Computed properties of Ga8Te5SeS2 (Pm)

Ga8Te5SeS2 was built from Ga8Te5Se3 (Pm; itself made from GaTe by substitution) by rearranging the Se and Te atoms into a pattern of space group Pm, then replacing 66.7% of the Se by S in an ordered pattern.

We optimised the atoms and lattice with plane-wave r2SCAN+D3(BJ) in VASP, keeping the symmetry. We then ran G0W0@r2SCAN (VASP) on the result.

Computing times, on virtual CPUs of a shared AMD EPYC server
Method | k-points | One run
r2SCAN+D3(BJ) (VASP) | 4×7×2 | not given
r2SCAN+D3(BJ) (GPAW) | 4×7×2 | 3.9 min on 8 CPUs
HSE06+D3(BJ) (VASP) | 2×4×1 | not given
G0W0@r2SCAN (VASP) | 2×4×1 | not given
evGW@r2SCAN (VASP) | 2×3×1 | not given
One run is the wall time to compute the 16-atom cell from scratch, at fixed geometry with those k-points, plus any analysis of its bands, orbitals and charges, which differs between methods.

The G0W0@r2SCAN gap is rough, as its basis and k-mesh aren't fully converged. Spin-orbit coupling is left out of the properties listed below, though the crystal holds Te. The formation energy's elemental references include the S8 molecule.

Monoclinic, Pm (No. 6), with a = 6.743 Å, b = 3.922 Å, c = 16.664 Å, β = 91.3°
Ga 1a (0.859, 0, 0.8242), 1b (0.658, 1/2, 0.3180), 1b (0.656, 1/2, 0.1722), 1a (0.838, 0, 0.6781), 1b (0.356, 1/2, 0.8236), 1a (0.147, 0, 0.3180), 1a (0.127, 0, 0.1729), 1b (0.366, 1/2, 0.6782)
S 1b (0.682, 1/2, 0.6207), 1a (0.806, 0, 0.1149)
Te 1b (0.303, 1/2, 0.0949), 1a (0.182, 0, 0.6005), 1b (0.698, 1/2, 0.9059), 1a (0.821, 0, 0.4005), 1b (0.324, 1/2, 0.3948)
Se 1a (0.193, 0, 0.8866)

Method | Band gap (eV) | Formation energy (eV/atom) | Volume per atom (Å³) | Harmonic-mean electron mass (m_e)
r2SCAN+D3(BJ) | 0.87 | −0.514 | 27.54 | 0.325
G0W0@r2SCAN | 1.46 | n/a | n/a | n/a

In r2SCAN+D3(BJ) the gap is direct; the valence edge is mainly Te p and S p. evGW@r2SCAN tends to overestimate gaps. The self-consistent evGW@r2SCAN in the program VASP gives a band gap of 1.56 eV. Rev-vdW-DF2 in the program VASP disagrees on the band gap, giving 0.46 eV. The machine-learned potential PET-OMAD-S+D3(BJ) disagrees on the formation energy, giving −0.375 eV/atom.

At 0 K, the machine-learned potential PET-OMAD-S+D3(BJ) finds no imaginary vibration in a supercell of 64 atoms.